Relaxed structures: HfTi5C3N3

One point defect at a time was put into HfTi5C3N3: C-on-N antisite (site 3 of 3); Hf vacancy. The perfect cell has 48 atoms. Its lattice was held, and the atoms relaxed.

A neutral C-on-N antisite (site 3 of 3) in HfTi5C3N3 (P4mm), 48-atom cell, relaxed in r2SCAN:
{"group": "I4mm", "cell": {"a": 6.159, "c": 25.92}, "sites": [["C", "2a", 0, 0, 0.0868], ["C", "2a", 0, 0, 0.2494], ["C", "2a", 0, 0, 0.749], ["C", "4b", 0, 0.5, 0.249], ["C", "8c", 0.2496, 0.2496, 0.5004], ["C", "8c", 0.25, 0.25, 0.8327], ["Hf", "2a", 0, 0, 0.501], ["Hf", "2a", 0, 0, 0.9992], ["Hf", "4b", 0, 0.5, 0.5], ["N", "2a", 0, 0, 0.414], ["N", "2a", 0, 0, 0.5868], ["N", "2a", 0, 0, 0.9135], ["N", "4b", 0, 0.5, 0.0868], ["N", "4b", 0, 0.5, 0.414], ["N", "8c", 0.2488, 0.2488, 0.6672], ["Ti", "2a", 0, 0, 0.1682], ["Ti", "2a", 0, 0, 0.332], ["Ti", "2a", 0, 0, 0.6681], ["Ti", "2a", 0, 0, 0.832], ["Ti", "4b", 0, 0.5, 0.1687], ["Ti", "4b", 0, 0.5, 0.332], ["Ti", "8c", 0.2458, 0.2458, 0.0863], ["Ti", "8c", 0.2496, 0.2496, 0.4133], ["Ti", "8c", 0.2499, 0.2499, 0.2498]]}

A neutral C-on-N antisite (site 3 of 3) in HfTi5C3N3 (P4mm), 48-atom cell, relaxed in PBEsol:
{"group": "I4mm", "cell": {"a": 6.115, "c": 25.751}, "sites": [["C", "2a", 0, 0, 0.0867], ["C", "2a", 0, 0, 0.2494], ["C", "2a", 0, 0, 0.7491], ["C", "4b", 0, 0.5, 0.2491], ["C", "8c", 0.2497, 0.2497, 0.5004], ["C", "8c", 0.25, 0.25, 0.8326], ["Hf", "2a", 0, 0, 0.5008], ["Hf", "2a", 0, 0, 0.9993], ["Hf", "4b", 0, 0.5, 0], ["N", "2a", 0, 0, 0.414], ["N", "2a", 0, 0, 0.5868], ["N", "2a", 0, 0, 0.9135], ["N", "4b", 0, 0.5, 0.0868], ["N", "4b", 0, 0.5, 0.414], ["N", "8c", 0.249, 0.249, 0.6673], ["Ti", "2a", 0, 0, 0.1681], ["Ti", "2a", 0, 0, 0.3322], ["Ti", "2a", 0, 0, 0.668], ["Ti", "2a", 0, 0, 0.8322], ["Ti", "4b", 0, 0.5, 0.1684], ["Ti", "4b", 0, 0.5, 0.3322], ["Ti", "8c", 0.2467, 0.2467, 0.0863], ["Ti", "8c", 0.2497, 0.2497, 0.4136], ["Ti", "8c", 0.2499, 0.2499, 0.2496]]}

A neutral C-on-N antisite (site 3 of 3) in HfTi5C3N3 (P4mm), 48-atom cell, relaxed in r2SCAN+SOC:
{"group": "I4mm", "cell": {"a": 6.158, "c": 25.922}, "sites": [["C", "2a", 0, 0, 0.0867], ["C", "2a", 0, 0, 0.2494], ["C", "2a", 0, 0, 0.749], ["C", "4b", 0, 0.5, 0.249], ["C", "8c", 0.2496, 0.2496, 0.5004], ["C", "8c", 0.25, 0.25, 0.8327], ["Hf", "2a", 0, 0, 0.501], ["Hf", "2a", 0, 0, 0.9992], ["Hf", "4b", 0, 0.5, 0.5], ["N", "2a", 0, 0, 0.414], ["N", "2a", 0, 0, 0.5868], ["N", "2a", 0, 0, 0.9136], ["N", "4b", 0, 0.5, 0.0868], ["N", "4b", 0, 0.5, 0.4141], ["N", "8c", 0.2488, 0.2488, 0.6672], ["Ti", "2a", 0, 0, 0.1682], ["Ti", "2a", 0, 0, 0.332], ["Ti", "2a", 0, 0, 0.6681], ["Ti", "2a", 0, 0, 0.832], ["Ti", "4b", 0, 0.5, 0.1687], ["Ti", "4b", 0, 0.5, 0.332], ["Ti", "8c", 0.2458, 0.2458, 0.0863], ["Ti", "8c", 0.2496, 0.2496, 0.4133], ["Ti", "8c", 0.2499, 0.2499, 0.2498]]}

A neutral Hf vacancy in HfTi5C3N3 (P4mm), 48-atom cell, relaxed in r2SCAN:
{"group": "I4mm", "cell": {"a": 6.159, "c": 25.92}, "sites": [["C", "2a", 0, 0, 0.2497], ["C", "2a", 0, 0, 0.7484], ["C", "4b", 0, 0.5, 0.2487], ["C", "8c", 0.2492, 0.2492, 0.0027], ["C", "8c", 0.2499, 0.2499, 0.3332], ["Hf", "2a", 0, 0, 0.4991], ["Hf", "4b", 0, 0.5, 0.4992], ["N", "2a", 0, 0, 0.0902], ["N", "2a", 0, 0, 0.4149], ["N", "2a", 0, 0, 0.5863], ["N", "2a", 0, 0, 0.9121], ["N", "4b", 0, 0.5, 0.0858], ["N", "4b", 0, 0.5, 0.415], ["N", "8c", 0.25, 0.25, 0.6666], ["Ti", "2a", 0, 0, 0.1692], ["Ti", "2a", 0, 0, 0.3343], ["Ti", "2a", 0, 0, 0.6668], ["Ti", "2a", 0, 0, 0.8315], ["Ti", "4b", 0, 0.5, 0.1687], ["Ti", "4b", 0, 0.5, 0.3333], ["Ti", "8c", 0.2419, 0.2419, 0.9146], ["Ti", "8c", 0.2436, 0.2436, 0.0814], ["Ti", "8c", 0.2499, 0.2499, 0.2505]]}

A neutral Hf vacancy in HfTi5C3N3 (P4mm), 48-atom cell, relaxed in PBEsol:
{"group": "I4mm", "cell": {"a": 6.115, "c": 25.751}, "sites": [["C", "2a", 0, 0, 0.2497], ["C", "2a", 0, 0, 0.7485], ["C", "4b", 0, 0.5, 0.2488], ["C", "8c", 0.2475, 0.2475, 0.0021], ["C", "8c", 0.2499, 0.2499, 0.333], ["Hf", "2a", 0, 0, 0.4993], ["Hf", "4b", 0, 0.5, 0.4994], ["N", "2a", 0, 0, 0.0896], ["N", "2a", 0, 0, 0.4149], ["N", "2a", 0, 0, 0.5861], ["N", "2a", 0, 0, 0.9124], ["N", "4b", 0, 0.5, 0.086], ["N", "4b", 0, 0.5, 0.4148], ["N", "8c", 0.2499, 0.2499, 0.1666], ["Ti", "2a", 0, 0, 0.1692], ["Ti", "2a", 0, 0, 0.3342], ["Ti", "2a", 0, 0, 0.6666], ["Ti", "2a", 0, 0, 0.8315], ["Ti", "4b", 0, 0.5, 0.1682], ["Ti", "4b", 0, 0.5, 0.3334], ["Ti", "8c", 0.2425, 0.2425, 0.9149], ["Ti", "8c", 0.2436, 0.2436, 0.0826], ["Ti", "8c", 0.25, 0.25, 0.2501]]}

A neutral Hf vacancy in HfTi5C3N3 (P4mm), 48-atom cell, relaxed in r2SCAN+SOC:
{"group": "I4mm", "cell": {"a": 6.158, "c": 25.922}, "sites": [["C", "2a", 0, 0, 0.2497], ["C", "2a", 0, 0, 0.7484], ["C", "4b", 0, 0.5, 0.2487], ["C", "8c", 0.2493, 0.2493, 0.0026], ["C", "8c", 0.2499, 0.2499, 0.3332], ["Hf", "2a", 0, 0, 0.499], ["Hf", "4b", 0, 0.5, 0.4992], ["N", "2a", 0, 0, 0.0902], ["N", "2a", 0, 0, 0.415], ["N", "2a", 0, 0, 0.5863], ["N", "2a", 0, 0, 0.9121], ["N", "4b", 0, 0.5, 0.0857], ["N", "4b", 0, 0.5, 0.415], ["N", "8c", 0.25, 0.25, 0.6666], ["Ti", "2a", 0, 0, 0.1693], ["Ti", "2a", 0, 0, 0.3343], ["Ti", "2a", 0, 0, 0.6669], ["Ti", "2a", 0, 0, 0.8315], ["Ti", "4b", 0, 0.5, 0.1687], ["Ti", "4b", 0, 0.5, 0.3333], ["Ti", "8c", 0.242, 0.242, 0.9146], ["Ti", "8c", 0.2437, 0.2437, 0.0814], ["Ti", "8c", 0.2499, 0.2499, 0.2505]]}
